Relaxed structures: CrPO4

Biaxial strain was applied to CrPO4 in the (001) plane. Positive strain is tensile. Indices refer to the conventional cell of the ordered crystal (Cmcm). The atoms and the rest of the lattice relaxed, so that the only stress is the imposed one.

CrPO4 (Cmcm), -3% biaxial strain in the (001) plane, spin-polarized, not the ground state, relaxed in r2SCAN (VASP):
{"group": "Cmcm", "cell": {"a": 5.014, "b": 7.542, "c": 6.31}, "sites": [["Cr", "4a", 0, 0, 0], ["O", "8f", 0, 0.2515, 0.5462], ["O", "8g", 0.249, 0.0237, 0.25], ["P", "4c", 0, 0.3537, 0.75]]}

CrPO4 (Cmcm), -3% biaxial strain in the (001) plane, spin-polarized, not the ground state, relaxed in PBEsol (VASP):
{"group": "Cmcm", "cell": {"a": 5.0, "b": 7.549, "c": 6.292}, "sites": [["Cr", "4a", 0, 0, 0], ["O", "8f", 0, 0.25, 0.5439], ["O", "8g", 0.2472, 0.0232, 0.25], ["P", "4c", 0, 0.3525, 0.75]]}

CrPO4 (Cmcm), -1.5% biaxial strain in the (001) plane, spin-polarized, not the ground state, relaxed in r2SCAN (VASP):
{"group": "Cmcm", "cell": {"a": 5.092, "b": 7.659, "c": 6.225}, "sites": [["Cr", "4a", 0, 0, 0], ["O", "8f", 0, 0.2488, 0.5449], ["O", "8g", 0.2484, 0.473, 0.75], ["P", "4c", 0, 0.3517, 0.75]]}

CrPO4 (Cmcm), -1.5% biaxial strain in the (001) plane, spin-polarized, not the ground state, relaxed in PBEsol (VASP):
{"group": "Cmcm", "cell": {"a": 5.078, "b": 7.666, "c": 6.207}, "sites": [["Cr", "4a", 0, 0, 0], ["O", "8f", 0, 0.2473, 0.0424], ["O", "8g", 0.2498, 0.0265, 0.75], ["P", "4c", 0, 0.3505, 0.25]]}

CrPO4 (Cmcm), +1.5% biaxial strain in the (001) plane, spin-polarized, not the ground state, relaxed in r2SCAN (VASP):
{"group": "Cmcm", "cell": {"a": 5.247, "b": 7.892, "c": 6.072}, "sites": [["Cr", "4a", 0, 0, 0], ["O", "8f", 0, 0.2439, 0.5423], ["O", "8g", 0.2433, 0.467, 0.75], ["P", "4c", 0, 0.3479, 0.75]]}

CrPO4 (Cmcm), +1.5% biaxial strain in the (001) plane, spin-polarized, not the ground state, relaxed in PBEsol (VASP):
{"group": "Cmcm", "cell": {"a": 5.232, "b": 7.899, "c": 6.049}, "sites": [["Cr", "4a", 0, 0, 0], ["O", "8f", 0, 0.2426, 0.5396], ["O", "8g", 0.245, 0.4674, 0.75], ["P", "4c", 0, 0.3468, 0.75]]}

CrPO4 (Cmcm), +3% biaxial strain in the (001) plane, spin-polarized, not the ground state, relaxed in r2SCAN (VASP):
{"group": "Cmcm", "cell": {"a": 5.325, "b": 8.009, "c": 6.005}, "sites": [["Cr", "4a", 0, 0, 0], ["O", "8f", 0, 0.2418, 0.0412], ["O", "8g", 0.2409, 0.4641, 0.25], ["P", "4c", 0, 0.3462, 0.25]]}

CrPO4 (Cmcm), +3% biaxial strain in the (001) plane, spin-polarized, not the ground state, relaxed in PBEsol (VASP):
{"group": "Cmcm", "cell": {"a": 5.31, "b": 8.016, "c": 5.978}, "sites": [["Cr", "4a", 0, 0, 0], ["O", "8f", 0, 0.2404, 0.0384], ["O", "8g", 0.2426, 0.4646, 0.25], ["P", "4c", 0, 0.345, 0.25]]}

CrPO4 (Cmcm), +3% biaxial strain in the (001) plane, other dimensions held, spin-polarized, not the ground state, relaxed in r2SCAN (VASP):
{"group": "Cmcm", "cell": {"a": 5.325, "b": 8.009, "c": 6.146}, "sites": [["Cr", "4a", 0, 0, 0], ["O", "8f", 0, 0.2411, 0.0456], ["O", "8g", 0.2424, 0.4625, 0.25], ["P", "4c", 0, 0.3455, 0.25]]}

CrPO4 (Cmcm), +3% biaxial strain in the (001) plane, other dimensions held, spin-polarized, not the ground state, relaxed in PBEsol (VASP):
{"group": "Cmcm", "cell": {"a": 5.31, "b": 8.016, "c": 6.125}, "sites": [["Cr", "4a", 0, 0, 0], ["O", "8f", 0, 0.2397, 0.0431], ["O", "8g", 0.2443, 0.4627, 0.25], ["P", "4c", 0, 0.3443, 0.25]]}
